Relaxed structures: ZrTi5O3

In ZrTi5O3, every Ti atom was replaced by Fe, Ge or Ag. Each began in the structure of ZrTi5O3, and the atoms and the lattice relaxed within its symmetry.

ZrTi5O3 (P31m), relaxed in PBEsol (our DFT code):
{"group": "P31m", "cell": {"a": 5.215, "c": 4.805}, "sites": [["O", "3c", 0, 0.3427, 0.9946], ["Ti", "2b", "1/3", "2/3", 0.2631], ["Ti", "3c", 0, 0.6622, 0.7419], ["Zr", "1a", 0, 0, 0.2643]]}

ZrTi5O3 (P31m), relaxed in LDA (VASP):
{"group": "P31m", "cell": {"a": 5.182, "c": 4.755}, "sites": [["O", "3c", 0, 0.3423, 0.9943], ["Ti", "2b", "1/3", "2/3", 0.2606], ["Ti", "3c", 0, 0.6623, 0.7438], ["Zr", "1a", 0, 0, 0.2643]]}

ZrTi5O3 (P31m), relaxed in HSE06 (our DFT code):
{"group": "P31m", "cell": {"a": 5.187, "c": 4.874}, "sites": [["O", "3c", 0, 0.3443, 0.9954], ["Ti", "2b", "1/3", "2/3", 0.2731], ["Ti", "3c", 0, 0.6609, 0.7335], ["Zr", "1a", 0, 0, 0.2672]]}

ZrTi5O3 (P31m), relaxed in AM05 (SIESTA):
{"group": "P31m", "cell": {"a": 5.222, "c": 4.821}, "sites": [["O", "3c", 0, 0.3428, 0.9947], ["Ti", "2b", "1/3", "2/3", 0.2643], ["Ti", "3c", 0, 0.6623, 0.7408], ["Zr", "1a", 0, 0, 0.265]]}

ZrFe5O3 (P31m), spin-polarized, relaxed in r2SCAN (our DFT code):
{"group": "P31m", "cell": {"a": 4.888, "c": 4.987}, "sites": [["Fe", "2b", "1/3", "2/3", 0.2895], ["Fe", "3c", 0, 0.6417, 0.7166], ["O", "3c", 0, 0.3382, 0.0037], ["Zr", "1a", 0, 0, 0.2601]]}

ZrFe5O3 (P31m), spin-polarized, relaxed in HSE06 (our DFT code):
{"group": "P31m", "cell": {"a": 5.025, "c": 4.963}, "sites": [["Fe", "2b", "1/3", "2/3", 0.2818], ["Fe", "3c", 0, 0.6356, 0.7182], ["O", "3c", 0, 0.3355, 0.0069], ["Zr", "1a", 0, 0, 0.2612]]}

ZrGe5O3 (P31m), unstable to distortion according to a learned potential, relaxed in r2SCAN (our DFT code):
{"group": "P31m", "cell": {"a": 5.378, "c": 5.551}, "sites": [["Ge", "2b", "1/3", "2/3", 0.3763], ["Ge", "3c", 0, 0.7067, 0.7221], ["O", "3c", 0, 0.2749, 0.9483], ["Zr", "1a", 0, 0, 0.2362]]}

ZrGe5O3 (P31m), unstable to distortion according to a learned potential, relaxed in HSE06 (our DFT code):
{"group": "P31m", "cell": {"a": 5.363, "c": 5.56}, "sites": [["Ge", "2b", "1/3", "2/3", 0.3723], ["Ge", "3c", 0, 0.7064, 0.7242], ["O", "3c", 0, 0.2739, 0.9492], ["Zr", "1a", 0, 0, 0.2351]]}

ZrAg5O3 (P31m), relaxed in LDA (VASP):
{"group": "P31m", "cell": {"a": 5.247, "c": 5.346}, "sites": [["Ag", "2b", "1/3", "2/3", 0.314], ["Ag", "3c", 0, 0.6739, 0.6977], ["O", "3c", 0, 0.3331, 0.0299], ["Zr", "1a", 0, 0, 0.1892]]}

ZrAg5O3 (P31m), relaxed in HSE06 (our DFT code):
{"group": "P31m", "cell": {"a": 5.456, "c": 5.502}, "sites": [["Ag", "2b", "1/3", "2/3", 0.308], ["Ag", "3c", 0, 0.6624, 0.7001], ["O", "3c", 0, 0.3192, 0.0339], ["Zr", "1a", 0, 0, 0.182]]}

ZrAg5O3 (P31m), relaxed in AM05 (SIESTA):
{"group": "P31m", "cell": {"a": 5.361, "c": 5.446}, "sites": [["Ag", "2b", "1/3", "2/3", 0.3108], ["Ag", "3c", 0, 0.6706, 0.6985], ["O", "3c", 0, 0.3268, 0.0317], ["Zr", "1a", 0, 0, 0.1877]]}

ZrFe5O3 (P31m), held on the lattice of ZrTi5O3, spin-polarized, relaxed in PBEsol (our DFT code):
{"group": "P31m", "cell": {"a": 5.215, "c": 4.805}, "sites": [["Fe", "2b", "1/3", "2/3", 0.2611], ["Fe", "3c", 0, 0.4776, 0.683], ["O", "3c", 0, 0.3193, 0.0425], ["Zr", "1a", 0, 0, 0.3014]]}

ZrFe5O3 (P31m), held on the lattice of ZrTi5O3, spin-polarized, relaxed in r2SCAN (our DFT code):
{"group": "P31m", "cell": {"a": 5.214, "c": 4.9}, "sites": [["Fe", "2b", "1/3", "2/3", 0.262], ["Fe", "3c", 0, 0.4859, 0.6845], ["O", "3c", 0, 0.3203, 0.0414], ["Zr", "1a", 0, 0, 0.2984]]}

ZrFe5O3 (P31m), held on the lattice of ZrTi5O3, spin-polarized, relaxed in HSE06 (our DFT code):
{"group": "P31m", "cell": {"a": 5.186, "c": 4.875}, "sites": [["Fe", "2b", "1/3", "2/3", 0.2556], ["Fe", "3c", 0, 0.4869, 0.6886], ["O", "3c", 0, 0.319, 0.0407], ["Zr", "1a", 0, 0, 0.3009]]}
